Relaxed structures: SrEuGe4

In SrEuGe4, a fraction x of the Ge atoms was replaced by Si. Every composition used one cell of 6 atoms with 4 of these sites, and the atoms and the lattice relaxed.

SrEuSi4 (I-4m2), spin-polarized, relaxed in PBEsol (VASP):
{"group": "I-4m2", "cell": {"a": 4.276, "c": 13.666}, "sites": [["Eu", "2c", 0, 0.5, 0.25], ["Si", "4e", 0, 0, 0.4141], ["Si", "4f", 0, 0.5, 0.6668], ["Sr", "2a", 0, 0, 0]]}
